Relaxed structures: Au6Ag

In Au6Ag, every Ag atom was replaced by Cu, Pd or In. Each began in the structure of Au6Ag, and the atoms and the lattice relaxed within its symmetry.

Au6Ag (P4/mmm), relaxed in SOGGA (VASP):
{"group": "P4/mmm", "cell": {"a": 3.967, "c": 7.984}, "sites": [["Ag", "1a", 0, 0, 0], ["Au", "1b", 0, 0, 0.5], ["Au", "1c", 0.5, 0.5, 0], ["Au", "4i", 0, 0.5, 0.2617]]}

Au6Ag (P4/mmm), relaxed in LDA (GPAW):
{"group": "P4/mmm", "cell": {"a": 3.973, "c": 8.004}, "sites": [["Ag", "1a", 0, 0, 0], ["Au", "1b", 0, 0, 0.5], ["Au", "1c", 0.5, 0.5, 0], ["Au", "4i", 0, 0.5, 0.261]]}

Au6Ag (P4/mmm), relaxed in HISS+SOC (our DFT code):
{"group": "P4/mmm", "cell": {"a": 4.008, "c": 8.148}, "sites": [["Ag", "1a", 0, 0, 0], ["Au", "1b", 0, 0, 0.5], ["Au", "1c", 0.5, 0.5, 0], ["Au", "4i", 0, 0.5, 0.2623]]}

Au6Cu (P4/mmm), relaxed in SOGGA (VASP):
{"group": "P4/mmm", "cell": {"a": 3.92, "c": 7.883}, "sites": [["Au", "1b", 0, 0, 0.5], ["Au", "1c", 0.5, 0.5, 0], ["Au", "4i", 0, 0.5, 0.2537], ["Cu", "1a", 0, 0, 0]]}

Au6Cu (P4/mmm), relaxed in LDA (GPAW):
{"group": "P4/mmm", "cell": {"a": 3.928, "c": 7.91}, "sites": [["Au", "1b", 0, 0, 0.5], ["Au", "1c", 0.5, 0.5, 0], ["Au", "4i", 0, 0.5, 0.2534], ["Cu", "1a", 0, 0, 0]]}

Au6Cu (P4/mmm), relaxed in r2SCAN+rVV10 (our DFT code):
{"group": "P4/mmm", "cell": {"a": 3.947, "c": 7.98}, "sites": [["Au", "1b", 0, 0, 0.5], ["Au", "1c", 0.5, 0.5, 0], ["Au", "4i", 0, 0.5, 0.2541], ["Cu", "1a", 0, 0, 0]]}

Au6Cu (P4/mmm), relaxed in HISS+SOC (our DFT code):
{"group": "P4/mmm", "cell": {"a": 3.957, "c": 8.048}, "sites": [["Au", "1b", 0, 0, 0.5], ["Au", "1c", 0.5, 0.5, 0], ["Au", "4i", 0, 0.5, 0.2542], ["Cu", "1a", 0, 0, 0]]}

Au6Cu (P4/mmm), relaxed in HSE06 (our DFT code):
{"group": "P4/mmm", "cell": {"a": 3.975, "c": 8.089}, "sites": [["Au", "1b", 0, 0, 0.5], ["Au", "1c", 0.5, 0.5, 0], ["Au", "4i", 0, 0.5, 0.2538], ["Cu", "1a", 0, 0, 0]]}

Au6Pd (P4/mmm), relaxed in SOGGA (VASP):
{"group": "P4/mmm", "cell": {"a": 3.946, "c": 7.938}, "sites": [["Au", "1b", 0, 0, 0.5], ["Au", "1c", 0.5, 0.5, 0], ["Au", "4i", 0, 0.5, 0.2576], ["Pd", "1a", 0, 0, 0]]}

Au6Pd (P4/mmm), relaxed in LDA (GPAW):
{"group": "P4/mmm", "cell": {"a": 3.948, "c": 7.981}, "sites": [["Au", "1b", 0, 0, 0.5], ["Au", "1c", 0.5, 0.5, 0], ["Au", "4i", 0, 0.5, 0.2576], ["Pd", "1a", 0, 0, 0]]}

Au6Pd (P4/mmm), relaxed in r2SCAN+rVV10 (our DFT code):
{"group": "P4/mmm", "cell": {"a": 3.979, "c": 8.014}, "sites": [["Au", "1b", 0, 0, 0.5], ["Au", "1c", 0.5, 0.5, 0], ["Au", "4i", 0, 0.5, 0.2584], ["Pd", "1a", 0, 0, 0]]}

Au6Pd (P4/mmm), relaxed in HISS+SOC (our DFT code):
{"group": "P4/mmm", "cell": {"a": 4.006, "c": 7.996}, "sites": [["Au", "1b", 0, 0, 0.5], ["Au", "1c", 0.5, 0.5, 0], ["Au", "4i", 0, 0.5, 0.2575], ["Pd", "1a", 0, 0, 0]]}

Au6In (P4/mmm), relaxed in SOGGA (VASP):
{"group": "P4/mmm", "cell": {"a": 4.002, "c": 8.101}, "sites": [["Au", "1b", 0, 0, 0.5], ["Au", "1c", 0.5, 0.5, 0], ["Au", "4i", 0, 0.5, 0.2642], ["In", "1a", 0, 0, 0]]}

Au6In (P4/mmm), relaxed in LDA (GPAW):
{"group": "P4/mmm", "cell": {"a": 3.998, "c": 8.141}, "sites": [["Au", "1b", 0, 0, 0.5], ["Au", "1c", 0.5, 0.5, 0], ["Au", "4i", 0, 0.5, 0.2636], ["In", "1a", 0, 0, 0]]}

Au6In (P4/mmm), relaxed in r2SCAN+rVV10 (our DFT code):
{"group": "P4/mmm", "cell": {"a": 4.024, "c": 8.223}, "sites": [["Au", "1b", 0, 0, 0.5], ["Au", "1c", 0.5, 0.5, 0], ["Au", "4i", 0, 0.5, 0.265], ["In", "1a", 0, 0, 0]]}

Au6In (P4/mmm), relaxed in HISS+SOC (our DFT code):
{"group": "P4/mmm", "cell": {"a": 4.056, "c": 8.135}, "sites": [["Au", "1b", 0, 0, 0.5], ["Au", "1c", 0.5, 0.5, 0], ["Au", "4i", 0, 0.5, 0.2618], ["In", "1a", 0, 0, 0]]}

Au6In (P4/mmm), held on the lattice of Au6Ag, relaxed in r2SCAN (our DFT code):
{"group": "P4/mmm", "cell": {"a": 4.018, "c": 8.159}, "sites": [["Au", "1b", 0, 0, 0.5], ["Au", "1c", 0.5, 0.5, 0], ["Au", "4i", 0, 0.5, 0.2651], ["In", "1a", 0, 0, 0]]}

Au6In (P4/mmm), held on the lattice of Au6Ag, relaxed in PBEsol (our DFT code):
{"group": "P4/mmm", "cell": {"a": 3.986, "c": 8.04}, "sites": [["Au", "1b", 0, 0, 0.5], ["Au", "1c", 0.5, 0.5, 0], ["Au", "4i", 0, 0.5, 0.265], ["In", "1a", 0, 0, 0]]}

Au6In (P4/mmm), held on the lattice of Au6Ag, relaxed in SOGGA (VASP):
{"group": "P4/mmm", "cell": {"a": 3.967, "c": 7.984}, "sites": [["Au", "1b", 0, 0, 0.5], ["Au", "1c", 0.5, 0.5, 0], ["Au", "4i", 0, 0.5, 0.2648], ["In", "1a", 0, 0, 0]]}

Au6In (P4/mmm), held on the lattice of Au6Ag, relaxed in LDA (GPAW):
{"group": "P4/mmm", "cell": {"a": 3.973, "c": 8.004}, "sites": [["Au", "1b", 0, 0, 0.5], ["Au", "1c", 0.5, 0.5, 0], ["Au", "4i", 0, 0.5, 0.2639], ["In", "1a", 0, 0, 0]]}

Au6In (P4/mmm), held on the lattice of Au6Ag, relaxed in r2SCAN+rVV10 (our DFT code):
{"group": "P4/mmm", "cell": {"a": 3.996, "c": 8.097}, "sites": [["Au", "1b", 0, 0, 0.5], ["Au", "1c", 0.5, 0.5, 0], ["Au", "4i", 0, 0.5, 0.2652], ["In", "1a", 0, 0, 0]]}

Au6In (P4/mmm), held on the lattice of Au6Ag, relaxed in HISS+SOC (our DFT code):
{"group": "P4/mmm", "cell": {"a": 4.008, "c": 8.148}, "sites": [["Au", "1b", 0, 0, 0.5], ["Au", "1c", 0.5, 0.5, 0], ["Au", "4i", 0, 0.5, 0.2626], ["In", "1a", 0, 0, 0]]}

Au6In (P4/mmm), held on the lattice of Au6Ag, relaxed in HSE06 (our DFT code):
{"group": "P4/mmm", "cell": {"a": 4.025, "c": 8.19}, "sites": [["Au", "1b", 0, 0, 0.5], ["Au", "1c", 0.5, 0.5, 0], ["Au", "4i", 0, 0.5, 0.2629], ["In", "1a", 0, 0, 0]]}
